Relaxed structures: Sc4FeRh3

One point defect at a time was put into Sc4FeRh3: Rh vacancy (site 1 of 2); Sc-on-Rh antisite (site 2 of 2). The perfect cell has 32 atoms. Its lattice was held, and the atoms relaxed.

Sc4FeRh3 (I4/mmm), relaxed in r2SCAN:
{"group": "I4/mmm", "cell": {"a": 4.504, "c": 12.716}, "sites": [["Fe", "2a", 0, 0, 0], ["Rh", "2b", 0, 0, 0.5], ["Rh", "4e", 0, 0, 0.2488], ["Sc", "8g", 0, 0.5, 0.1219]]}

Sc4FeRh3 (I4/mmm), relaxed in r2SCAN+SOC:
{"group": "I4/mmm", "cell": {"a": 4.504, "c": 12.719}, "sites": [["Fe", "2a", 0, 0, 0], ["Rh", "2b", 0, 0, 0.5], ["Rh", "4e", 0, 0, 0.2488], ["Sc", "8g", 0, 0.5, 0.1219]]}

A neutral Rh vacancy (site 1 of 2) in Sc4FeRh3 (I4/mmm), 32-atom cell, relaxed in r2SCAN:
{"group": "I4/mmm", "cell": {"a": 6.369, "c": 25.432}, "sites": [["Fe", "4c", 0, 0.5, 0], ["Fe", "4e", 0, 0, 0.2507], ["Rh", "2b", 0, 0, 0.5], ["Rh", "4d", 0, 0.5, 0.25], ["Rh", "4e", 0, 0, 0.1263], ["Rh", "4e", 0, 0, 0.376], ["Rh", "8g", 0, 0.5, 0.1235], ["Sc", "16m", 0.2486, 0.2486, 0.0607], ["Sc", "16m", 0.2497, 0.2497, 0.3111]]}

A neutral Rh vacancy (site 1 of 2) in Sc4FeRh3 (I4/mmm), 32-atom cell, relaxed in PBEsol:
{"group": "I4/mmm", "cell": {"a": 6.314, "c": 25.229}, "sites": [["Fe", "4c", 0, 0.5, 0], ["Fe", "4e", 0, 0, 0.2508], ["Rh", "2b", 0, 0, 0.5], ["Rh", "4d", 0, 0.5, 0.25], ["Rh", "4e", 0, 0, 0.1262], ["Rh", "4e", 0, 0, 0.3763], ["Rh", "8g", 0, 0.5, 0.1237], ["Sc", "16m", 0.2481, 0.2481, 0.0605], ["Sc", "16m", 0.2496, 0.2496, 0.3112]]}

A neutral Rh vacancy (site 1 of 2) in Sc4FeRh3 (I4/mmm), 32-atom cell, relaxed in r2SCAN+SOC:
{"group": "I4/mmm", "cell": {"a": 6.369, "c": 25.438}, "sites": [["Fe", "4c", 0, 0.5, 0], ["Fe", "4e", 0, 0, 0.2507], ["Rh", "2b", 0, 0, 0.5], ["Rh", "4d", 0, 0.5, 0.25], ["Rh", "4e", 0, 0, 0.1263], ["Rh", "4e", 0, 0, 0.376], ["Rh", "8g", 0, 0.5, 0.1235], ["Sc", "16m", 0.2485, 0.2485, 0.0607], ["Sc", "16m", 0.2497, 0.2497, 0.3111]]}

A neutral Sc-on-Rh antisite (site 2 of 2) in Sc4FeRh3 (I4/mmm), 32-atom cell, relaxed in r2SCAN:
{"group": "I4mm", "cell": {"a": 6.369, "c": 25.432}, "sites": [["Fe", "2a", 0, 0, 0.245], ["Fe", "2a", 0, 0, 0.7515], ["Fe", "4b", 0, 0.5, 0.4986], ["Rh", "2a", 0, 0, 0.0006], ["Rh", "2a", 0, 0, 0.3745], ["Rh", "2a", 0, 0, 0.4983], ["Rh", "2a", 0, 0, 0.6251], ["Rh", "2a", 0, 0, 0.8738], ["Rh", "4b", 0, 0.5, 0.1241], ["Rh", "4b", 0, 0.5, 0.2514], ["Rh", "4b", 0, 0.5, 0.3754], ["Sc", "2a", 0, 0, 0.1307], ["Sc", "8c", 0.2405, 0.2405, 0.6915], ["Sc", "8c", 0.2444, 0.2444, 0.5587], ["Sc", "8c", 0.2487, 0.2487, 0.9382], ["Sc", "8c", 0.2492, 0.2492, 0.312]]}

A neutral Sc-on-Rh antisite (site 2 of 2) in Sc4FeRh3 (I4/mmm), 32-atom cell, relaxed in PBEsol:
{"group": "I4mm", "cell": {"a": 6.314, "c": 25.229}, "sites": [["Fe", "2a", 0, 0, 0.2437], ["Fe", "2a", 0, 0, 0.7511], ["Fe", "4b", 0, 0.5, 0.4987], ["Rh", "2a", 0, 0, 0.0004], ["Rh", "2a", 0, 0, 0.3746], ["Rh", "2a", 0, 0, 0.4985], ["Rh", "2a", 0, 0, 0.6245], ["Rh", "2a", 0, 0, 0.8738], ["Rh", "4b", 0, 0.5, 0.1241], ["Rh", "4b", 0, 0.5, 0.2514], ["Rh", "4b", 0, 0.5, 0.3752], ["Sc", "2a", 0, 0, 0.1326], ["Sc", "8c", 0.2396, 0.2396, 0.6913], ["Sc", "8c", 0.2456, 0.2456, 0.5589], ["Sc", "8c", 0.249, 0.249, 0.9383], ["Sc", "8c", 0.2493, 0.2493, 0.312]]}

A neutral Sc-on-Rh antisite (site 2 of 2) in Sc4FeRh3 (I4/mmm), 32-atom cell, relaxed in r2SCAN+SOC:
{"group": "I4mm", "cell": {"a": 6.369, "c": 25.438}, "sites": [["Fe", "2a", 0, 0, 0.245], ["Fe", "2a", 0, 0, 0.7515], ["Fe", "4b", 0, 0.5, 0.4986], ["Rh", "2a", 0, 0, 0.0007], ["Rh", "2a", 0, 0, 0.3745], ["Rh", "2a", 0, 0, 0.4982], ["Rh", "2a", 0, 0, 0.625], ["Rh", "2a", 0, 0, 0.8738], ["Rh", "4b", 0, 0.5, 0.1241], ["Rh", "4b", 0, 0.5, 0.2514], ["Rh", "4b", 0, 0.5, 0.3754], ["Sc", "2a", 0, 0, 0.1306], ["Sc", "8c", 0.2405, 0.2405, 0.6915], ["Sc", "8c", 0.2444, 0.2444, 0.5587], ["Sc", "8c", 0.2487, 0.2487, 0.9382], ["Sc", "8c", 0.2492, 0.2492, 0.312]]}
